Computed properties of Ru4Co3Ir5 (C2)

This crystal was derived from RuCo2 (Immm; itself made from Co by substitution) by replacing 62.5% of the Co by Ir in an ordered pattern.

Structure relaxed by r2SCAN in our DFT code. Relaxed separately: PBEsol (our DFT code) and the machine-learned potential MACE-MPA-0.

Computing times, on virtual CPUs of a shared AMD EPYC server
Method | k-points | One run
r2SCAN (our DFT code) | 7×6×6 | 1.9 min on 6 CPUs
r2SCAN (VASP) | 7×6×6 | not given
PBEsol (our DFT code) | 7×6×6 | 2.7 min on 4 CPUs
TM (VASP) | 7×6×6 | not given
r2SCAN+rVV10 (our DFT code) | 7×6×6 | 3.7 min on 2 CPUs
MACE-MPA-0 | n/a | under 1 s on 1 CPU
One run is the wall time to compute the 12-atom cell from scratch, at fixed geometry with those k-points, plus any analysis of its bands, orbitals and charges, which differs between methods.

r2SCAN tends to overstate a metal's moments. The density of states is a broadened average over interpolated bands, and can be 20% or more from the value at the Fermi level itself. The spins were started parallel, and another order may lie lower.

The crystal is monoclinic (C2). Its primitive cell in POSCAR format:
Ru4Co3Ir5
1.0
-2.6753 3.7362 0
4.0083 1.8648 -3.9666
-4.0083 -1.8648 -3.9666
Ir Co Ru
5 3 4
Direct
0.0047 0.3362 0.3325
0.25 0.0852 0.5852
0.4953 0.8325 0.8362
0.75 0.5777 0.0777
0.75 0.9148 0.4148
0.5003 0.1685 0.1637
0.9997 0.6637 0.6685
0.25 0.4163 0.9163
0.0032 0.0014 0.9999
0.25 0.7504 0.2504
0.4968 0.4999 0.5014
0.75 0.2534 0.7534

Property | Method and value
Formation energy (eV/atom) | r2SCAN gives 0.057, PBEsol gives 0.019, MACE-MPA-0 gives 0.035
Spin moment per atom (μB) | r2SCAN gives 0.37, PBEsol gives 0.06
Volume per atom (Å³) | r2SCAN gives 13.20, PBEsol gives 12.88, MACE-MPA-0 gives 13.52
Density of states within 0.4 eV of E_F (states/eV per atom) | r2SCAN gives 1.02, PBEsol gives 1.09

It has no band gap in r2SCAN, and the states at the Fermi level are mainly Ru d, Co d and Ir d. The hybrid HSE06 in our DFT code has no result, as its electronic state failed the program's own checks.

At 0 K, MACE-MPA-0 finds no imaginary vibration in a supercell of 24 atoms. In r2SCAN it is unstable against its elements.